Crystal record: GeSc2Se2S2 (Imm2)

This crystal was modelled from GeSb2Te4 (I-4m2) by replacing Sb by Sc, then replacing Te by Se, then replacing 50% of the Se by S in an ordered pattern.

Method
VASP relaxed the cell in PBE, with PBE PAW potentials (S, Sc_sv, Ge_d, Se), a 500 eV cutoff, Gaussian smearing of 0.02 eV. That geometry also served for the hybrid r2SCAN0 (VASP). A copy was also relaxed with the machine-learned potential PET-OMAD-S.

Computing times, on virtual CPUs of a shared server
Method | k-points | One run
PBE (VASP) | 6×6×6 | not given
r2SCAN (GPAW) | 6×6×6 | 7.1 min on 4 CPUs
r2SCAN0 (VASP) | 3×3×3 | not given
PET-OMAD-S | n/a | under 1 s on 1 CPU
One run is the wall time to compute the 7-atom cell from scratch, at fixed geometry with those k-points, plus any analysis of its bands, orbitals and charges, which differs between methods.

The r2SCAN0 k-mesh misses a band edge, which was reached by a step of 0.29 eV along the PBE bands. The formation energy's elemental references include the S8 molecule.

Properties
Property | Method and value
Band gap (eV) | PBE gives 0.61, r2SCAN0 gives 2.30
Formation energy (eV/atom) | PBE gives −1.254, PET-OMAD-S gives −1.309
Volume per atom (Å³) | PBE gives 22.51, PET-OMAD-S gives 21.32
Harmonic-mean electron mass (m_e) | PBE gives 0.479

In PBE the gap is indirect; the valence edge is mainly Se p and S p; the conduction edge is mainly Sc d.

Stability
At 0 K, PET-OMAD-S finds a vibration that is very soft or unstable. Its PBE energy of mixing from GeSc2Se4 and GeSc2S4 in the I-4m2 structure is +12 meV/atom.

Structure
The crystal is orthorhombic, Imm2 (No. 44), with a = 5.386 Å, b = 5.409 Å, c = 10.817 Å. Its sites are Ge 2a (0, 0, 0.9778); Sc 2a (0, 0, 0.5062), 2b (0, 1/2, 0.2573); Se 2b (0, 1/2, 0.0078), 2a (0, 0, 0.2627); S 2a (0, 0, 0.7457), 2b (0, 1/2, 0.4926).